Relaxed structures: GaAl5P4As2

In GaAl5P4As2, one P atom in 12 (site 4 of 4) was replaced by Ge or Sb. All runs used one cell of 36 atoms, in which the atoms and the lattice relaxed.

Ge substituting for P (site 4 of 4) in GaAl5P4As2 (Cm), 1 in 12, spin-polarized, relaxed in r2SCAN (VASP):
36
Lattice="2.5679 0 -9.0164 -7.2846 -5.8753 0.0341 -7.2846 5.8753 0.0341" pbc="T T T"
Al -0.804 -1.958 -8.507
Al -8.095 0.008 -8.455
Al -0.811 1.951 -8.489
Al -4.19 -3.92 -7.926
Al -4.19 0.003 -7.926
Al -4.197 3.917 -7.905
P -2.93 -1.958 -7.378
P -2.936 1.952 -7.374
P -10.221 0.006 -7.34
P -6.318 -3.933 -6.871
P -6.318 0.016 -6.871
P -6.347 3.917 -6.843
Al -6.509 -1.958 -5.544
Al 0.723 0.007 -5.534
Al -6.562 1.951 -5.5
Al -2.544 -1.958 -5.032
Al -9.884 0.056 -4.987
Al -2.599 1.903 -5.021
Ge -8.63 -1.958 -4.371
P -1.365 -0.016 -4.389
P -8.65 1.975 -4.355
As -4.698 -1.958 -3.888
As -4.754 1.946 -3.864
As -12.038 0.013 -3.83
Al -4.937 -3.902 -2.45
Al -4.937 -0.015 -2.45
Al -4.92 3.917 -2.442
Ga -8.462 -1.958 -1.957
Ga -1.122 0 -2.018
Ga -8.407 1.959 -1.983
As -7.112 -3.911 -1.326
As -7.112 -0.006 -1.326
As -7.107 3.917 -1.319
P -10.504 -1.958 -0.76
P -3.2 0 -0.842
P -10.485 1.958 -0.808

Ge substituting for P (site 4 of 4) in GaAl5P4As2 (Cm), 1 in 12, spin-polarized, relaxed in PBEsol (VASP):
36
Lattice="2.5434 0 -9.0018 -7.2674 -5.8846 0.0192 -7.2674 5.8846 0.0192" pbc="T T T"
Al -0.815 -1.962 -8.503
Al -8.091 0.011 -8.467
Al -0.824 1.95 -8.486
Al -4.195 -3.928 -7.925
Al -4.195 0.005 -7.925
Al -4.199 3.923 -7.9
P -2.942 -1.962 -7.382
P -10.216 0.01 -7.357
P -2.948 1.951 -7.377
P -6.325 -3.938 -6.872
P -6.325 0.015 -6.872
P -6.349 3.923 -6.846
Al -6.513 -1.962 -5.55
Al 0.709 0.006 -5.526
Al -6.559 1.956 -5.507
Al -2.54 -1.962 -5.038
Al -9.851 0.056 -5.008
Al -2.584 1.906 -5.028
Ge -8.642 -1.962 -4.377
P -1.375 -0.022 -4.379
P -8.643 1.984 -4.36
As -4.702 -1.962 -3.897
As -12.015 0.014 -3.852
As -4.747 1.947 -3.871
Al -4.929 -3.907 -2.454
Al -4.929 -0.016 -2.454
Al -4.904 3.923 -2.451
Ga -8.442 -1.962 -1.975
Ga -1.118 -0.002 -2.019
Ga -8.385 1.963 -1.999
As -7.111 -3.914 -1.339
As -7.111 -0.009 -1.339
As -7.096 3.923 -1.332
P -10.478 -1.962 -0.778
P -3.19 -0.001 -0.848
P -10.457 1.963 -0.829

Sb substituting for P (site 4 of 4) in GaAl5P4As2 (Cm), 1 in 12, relaxed in r2SCAN (VASP):
36
Lattice="2.5419 0 -9.0455 -7.3071 -5.9019 0.0068 -7.3071 5.9019 0.0068" pbc="T T T"
Al -0.84 -1.967 -8.549
Al -8.155 0.01 -8.521
Al -0.848 1.958 -8.528
Al -4.218 -3.948 -7.989
Al -4.218 0.013 -7.989
Al -4.247 3.935 -7.964
P -2.973 -1.967 -7.417
P -10.295 0.012 -7.426
P -2.988 1.956 -7.433
P -6.36 -3.96 -6.939
P -6.36 0.025 -6.939
P -6.4 3.935 -6.9
Al -6.413 -1.967 -5.643
Al 0.698 0.008 -5.56
Al -6.609 1.959 -5.554
Al -2.546 -1.967 -5.067
Al -10.001 0.155 -5.091
Al -2.694 1.812 -5.098
Sb -8.694 -1.967 -4.4
P -1.389 -0.029 -4.413
P -8.696 1.996 -4.407
As -4.698 -1.967 -3.91
As -12.122 0.021 -3.887
As -4.815 1.946 -3.894
Al -4.959 -3.916 -2.473
Al -4.959 -0.018 -2.473
Al -4.939 3.935 -2.478
Ga -1.131 -0.001 -2.029
Ga -8.438 1.968 -2.022
Ga -8.432 -1.967 -1.839
As -7.137 3.935 -1.357
As -7.13 -3.948 -1.338
As -7.13 0.014 -1.338
P -3.217 0.002 -0.856
P -10.558 -1.967 -0.794
P -10.524 1.965 -0.849

Sb substituting for P (site 4 of 4) in GaAl5P4As2 (Cm), 1 in 12, relaxed in PBEsol (VASP):
36
Lattice="2.5342 0 -9.0403 -7.2993 -5.9016 0.0028 -7.2993 5.9016 0.0028" pbc="T T T"
Al -0.842 -1.967 -8.548
Al -8.149 0.012 -8.523
Al -0.849 1.956 -8.526
Al -4.217 -3.947 -7.987
Al -4.217 0.013 -7.987
Al -4.248 3.934 -7.959
P -2.973 -1.967 -7.418
P -10.287 0.01 -7.433
P -2.987 1.957 -7.436
P -6.359 -3.961 -6.939
P -6.359 0.027 -6.939
P -6.401 3.934 -6.897
Al -6.407 -1.967 -5.646
Al 0.693 0.009 -5.557
Al -6.607 1.958 -5.554
Al -2.535 -1.967 -5.072
Al -9.99 0.158 -5.099
Al -2.691 1.809 -5.102
Sb -8.689 -1.967 -4.402
P -1.387 -0.028 -4.404
P -8.687 1.995 -4.401
As -4.689 -1.967 -3.915
As -12.111 0.021 -3.892
As -4.811 1.946 -3.895
Al -4.956 -3.914 -2.473
Al -4.956 -0.021 -2.473
Al -4.932 3.934 -2.478
Ga -1.132 -0.001 -2.028
Ga -8.431 1.969 -2.025
Ga -8.433 -1.967 -1.843
As -7.135 3.934 -1.36
As -7.132 -3.947 -1.343
As -7.132 0.012 -1.343
P -3.212 0.001 -0.859
P -10.511 1.966 -0.856
P -10.549 -1.967 -0.796
